Ba2Ca3FeAl8 (R3m)

The starting structure is that of Ba2Ca3Al9 (R3m), with the Al on one of its sites replaced by Fe.

Method
VASP relaxed the atoms and the lattice in PBE, with PBE PAW potentials (Al, Ca_pv, Fe_pv, Ba_sv_GW), a 520 eV cutoff, Gaussian smearing of 0.1 eV and 5×5×5 k-points along the computed cell's own vectors. The spins are collinear and spin–orbit coupling is left out, so no moment has an orbital part. An atom's moment is the part within a sphere round it, so the atoms' moments needn't add up to the cell's. In a test, such moments on V to Ni lay typically 0.2 to 0.4 μB from measured ordered moments. In a test, a search of spin orders like the one below ended with antiparallel spins for three in four known antiferromagnets, and with parallel ones for seven in eight ferromagnets.

Computing times, on virtual CPUs of a shared server
Method | k-points | Work | Runs | Total CPU time
PBE (VASP) | 5×5×5 | 1 cell of 14 atoms, relaxed | 7 | 10 h
A total includes any relaxation, mostly from another method's geometry, and further runs for band edges, spin states, other properties or references, whose cells and meshes can differ.

The PBE formation energy is against the pure elements, each relaxed by the same method, and has no fitted corrections. In a test on known compounds, such values lay typically 0.05 eV per atom from measured enthalpies, and over 0.18 in one case of ten. It doesn't show whether the crystal is stable against other compounds.

Structure
The crystal is trigonal, R3m (No. 160, hexagonal axes), with a = 5.760 Å, c = 35.314 Å. These and the sites are of the conventional cell, and the computed one has 14 atoms.

Element | Site | Position | Spin moment in PBE (μB)
Al | 3a | 0, 0, 0.1237 | 0.00
Al | 9b | 0.0032, 0.5016, 0.2668 | −0.02
Al | 9b | 0.1711, 0.3422, 0.0633 | 0.00
Al | 3a | 0, 0, 0.9988 | 0.00
Ca | 3a | 0, 0, 0.3153 | 0.00
Ca | 3a | 0, 0, 0.6822 | −0.02
Ca | 3a | 0, 0, 0.2175 | −0.05
Fe | 3a | 0, 0, 0.8819 | 2.36
Ba | 3a | 0, 0, 0.5048 | −0.01
Ba | 3a | 0, 0, 0.7854 | 0.00

Results
Property | Method and value
Net spin moment of the 14-atom cell | PBE gives 2.20 μB
Formation energy | PBE gives −0.184 eV/atom
Volume | PBE gives 24.16 Å³ per atom

In PBE the state given has parallel spins, and no gap or one of under 0.1 eV. Its spins started with sizes of 3 μB on Fe. The crystal was first relaxed from a start with parallel spins, and two other patterns of signs were then tried at that geometry. The first state is the one given. The nearest other had antiparallel spins that cancel, and lay 18 meV per atom of Fe above it. An order that wasn't tried may lie lower. The relaxation kept the symmetry of the atoms and their starting spins. Any distortions of under 0.02 Å were then averaged out.